Hf4Ni4AlGaSb2 (I-4)

This crystal was derived from Hf2Ni2AlSb (I-42d) by replacing 50% of the Al by Ga in an ordered pattern.

We optimised the atoms and lattice with plane-wave HSE06 in our DFT code, keeping the symmetry. We then ran PBEsol+U (VASP; U = 6.4 eV on Ni d) and HLE17 (VASP) on the result. For comparison we relaxed it with the machine-learned potential SevenNet-l3i5.

Computing times, on virtual CPUs of a shared AMD EPYC server
Method | k-points | One run
HSE06 (our DFT code) | 4×4×4 | 87 s on 4 CPUs
r2SCAN (our DFT code) | 6×6×6 | 2.5 min on 1 CPU
PBEsol+U (VASP) | 6×6×6 | not given
SCAN (VASP) | 6×6×6 | not given
HLE17 (VASP) | 6×6×6 | not given
HISS (our DFT code) | 3×3×3 | 97 s on 2 CPUs
SevenNet-l3i5 | n/a | under 1 s on 1 CPU
PBEsol+DMFT (w2dynamics) | 6×6×6 | not given
One run is the wall time to compute the 12-atom cell from scratch, at fixed geometry with those k-points, plus any analysis of its bands, orbitals and charges, which differs between methods. Semilocal runs correct the energies, forces and stresses of HSE06 (our DFT code) and HISS (our DFT code) for a coarse k-mesh, and a single run's time leaves them out. DMFT's k-points and times are for primitive cells, which can have fewer atoms, and one run covers its bands and all the iterations of its loop.

The properties listed below are for a state with no moment on Ni. Spin-orbit coupling is left out of the properties listed below, though the crystal holds Sb. HLE17 is the meta-GGA TPSS with its exchange raised by a quarter and its correlation halved, for band gaps.

The crystal is tetragonal (I-4). Its primitive cell in POSCAR format:
Hf4Ni4AlGaSb2
1.0
-2.9865 2.9865 5.9701
2.9865 -2.9865 5.9701
2.9865 2.9865 -5.9701
Ga Al Ni Sb Hf
1 1 4 2 4
Direct
0.75 0.25 0.5
0 0 0
0.6257 0.6279 0.5022
0.3721 0.8743 0.9978
0.1257 0.1235 0.4978
0.8765 0.3743 0.0022
0.25 0.75 0.5
0.5 0.5 0
0.9923 0.4923 0.5
0.5077 0.0077 0.5
0.7565 0.7565 0
0.2435 0.2435 0

At 0 K, HSE06 finds no imaginary vibration at the zone centre.

Band gap (eV): HSE06 gives 0.62, PBEsol+U gives 0.09, HLE17 gives 0.29
Formation energy (eV/atom): HSE06 gives −0.755, SevenNet-l3i5 gives −0.641
Volume per atom (Å³): HSE06 gives 17.75, SevenNet-l3i5 gives 18.36
Bulk modulus (GPa): SevenNet-l3i5 gives 137
Shear modulus (GPa): SevenNet-l3i5 gives 42
Debye temperature from elasticity (K): SevenNet-l3i5 gives 265

The hybrid HISS in our DFT code disagrees on the shear modulus, giving 94 GPa. PBEsol in our DFT code disagrees on the shear modulus, giving 84 GPa. Dynamical mean-field theory (PBEsol+DMFT in w2dynamics; U = 8.5 eV and J = 0.93 eV on Ni d; a static U of 2 eV on Sb p) describes the paramagnet at 600 K. Such results depend on U and J, and a gap is typically 0.6 eV off. The paramagnet is an insulator, whose states are 19% Ni d just below the gap and 28% just above. It has a gap of about 0.4 eV and no large unscreened d moment.